Relaxed structures: La2Pd2PAsO2

One point defect at a time was put into La2Pd2PAsO2: As-on-P antisite; La vacancy (site 1 of 2). The perfect cell has 32 atoms. Its lattice was held, and the atoms relaxed.

La2Pd2PAsO2 (P4mm), relaxed in r2SCAN+D3(BJ)+SOC:
{"group": "P4mm", "cell": {"a": 4.181, "c": 8.246}, "sites": [["As", "1b", 0.5, 0.5, 0.4832], ["La", "1a", 0, 0, 0.2808], ["La", "1b", 0.5, 0.5, 0.9991], ["O", "2c", 0, 0.5, 0.1398], ["P", "1a", 0, 0, 0.7869], ["Pd", "2c", 0, 0.5, 0.6497]]}

A neutral As-on-P antisite in La2Pd2PAsO2 (P4mm), 32-atom cell, relaxed in r2SCAN:
{"group": "I4mm", "cell": {"a": 8.402, "c": 16.628}, "sites": [["As", "2a", 0, 0, 0.3487], ["As", "8c", 0.2493, 0.2493, 0.0076], ["La", "2a", 0, 0, 0.1115], ["La", "2a", 0, 0, 0.6105], ["La", "4b", 0, 0.5, 0.1097], ["La", "8c", 0.2492, 0.2492, 0.7498], ["O", "8d", 0, 0.2504, 0.6797], ["O", "8d", 0, 0.2513, 0.1801], ["P", "2a", 0, 0, 0.8529], ["P", "4b", 0, 0.5, 0.3601], ["Pd", "8d", 0, 0.2472, 0.9246], ["Pd", "8d", 0, 0.2555, 0.4278]]}

A neutral As-on-P antisite in La2Pd2PAsO2 (P4mm), 32-atom cell, relaxed in PBEsol:
{"group": "I4mm", "cell": {"a": 8.332, "c": 16.314}, "sites": [["As", "2a", 0, 0, 0.3468], ["As", "8c", 0.2493, 0.2493, 0.0095], ["La", "2a", 0, 0, 0.111], ["La", "2a", 0, 0, 0.6097], ["La", "4b", 0, 0.5, 0.109], ["La", "8c", 0.249, 0.249, 0.7505], ["O", "8d", 0, 0.2504, 0.6795], ["O", "8d", 0, 0.2514, 0.1801], ["P", "2a", 0, 0, 0.8514], ["P", "4b", 0, 0.5, 0.3583], ["Pd", "8d", 0, 0.2471, 0.9247], ["Pd", "8d", 0, 0.2547, 0.4278]]}

A neutral As-on-P antisite in La2Pd2PAsO2 (P4mm), 32-atom cell, relaxed in r2SCAN+D3(BJ)+SOC:
{"group": "I4mm", "cell": {"a": 8.362, "c": 16.492}, "sites": [["As", "2a", 0, 0, 0.3487], ["As", "8c", 0.2494, 0.2494, 0.0088], ["La", "2a", 0, 0, 0.1106], ["La", "2a", 0, 0, 0.6096], ["La", "4b", 0, 0.5, 0.1091], ["La", "8c", 0.2492, 0.2492, 0.7501], ["O", "8d", 0, 0.2502, 0.6797], ["O", "8d", 0, 0.2512, 0.1801], ["P", "2a", 0, 0, 0.8531], ["P", "4b", 0, 0.5, 0.3587], ["Pd", "8d", 0, 0.2473, 0.9246], ["Pd", "8d", 0, 0.2556, 0.4278]]}

A neutral La vacancy (site 1 of 2) in La2Pd2PAsO2 (P4mm), 32-atom cell, relaxed in r2SCAN:
{"group": "I4mm", "cell": {"a": 8.402, "c": 16.628}, "sites": [["As", "2a", 0, 0, 0.2569], ["As", "2a", 0, 0, 0.7554], ["As", "4b", 0, 0.5, 0.2546], ["La", "2a", 0, 0, 0.5003], ["La", "4b", 0, 0.5, 0.4977], ["La", "8c", 0.2456, 0.2456, 0.8662], ["O", "8d", 0, 0.245, 0.4337], ["O", "8d", 0, 0.2769, 0.92], ["P", "8c", 0.2495, 0.2495, 0.1101], ["Pd", "8d", 0, 0.2492, 0.1757], ["Pd", "8d", 0, 0.2502, 0.6754]]}

A neutral La vacancy (site 1 of 2) in La2Pd2PAsO2 (P4mm), 32-atom cell, relaxed in PBEsol:
{"group": "I4mm", "cell": {"a": 8.332, "c": 16.314}, "sites": [["As", "2a", 0, 0, 0.2598], ["As", "2a", 0, 0, 0.7577], ["As", "4b", 0, 0.5, 0.2576], ["La", "2a", 0, 0, 0.5009], ["La", "4b", 0, 0.5, 0.4983], ["La", "8c", 0.2461, 0.2461, 0.8647], ["O", "8d", 0, 0.2452, 0.4331], ["O", "8d", 0, 0.2763, 0.9198], ["P", "8c", 0.2493, 0.2493, 0.1085], ["Pd", "8d", 0, 0.249, 0.1762], ["Pd", "8d", 0, 0.2506, 0.6754]]}

A neutral La vacancy (site 1 of 2) in La2Pd2PAsO2 (P4mm), 32-atom cell, relaxed in r2SCAN+D3(BJ)+SOC:
{"group": "I4mm", "cell": {"a": 8.362, "c": 16.492}, "sites": [["As", "2a", 0, 0, 0.2582], ["As", "2a", 0, 0, 0.7565], ["As", "4b", 0, 0.5, 0.2554], ["La", "2a", 0, 0, 0.5006], ["La", "4b", 0, 0.5, 0.4985], ["La", "8c", 0.2453, 0.2453, 0.8657], ["O", "8d", 0, 0.2453, 0.4335], ["O", "8d", 0, 0.2754, 0.9208], ["P", "8c", 0.2493, 0.2493, 0.1087], ["Pd", "8d", 0, 0.2486, 0.1756], ["Pd", "8d", 0, 0.2502, 0.6752]]}
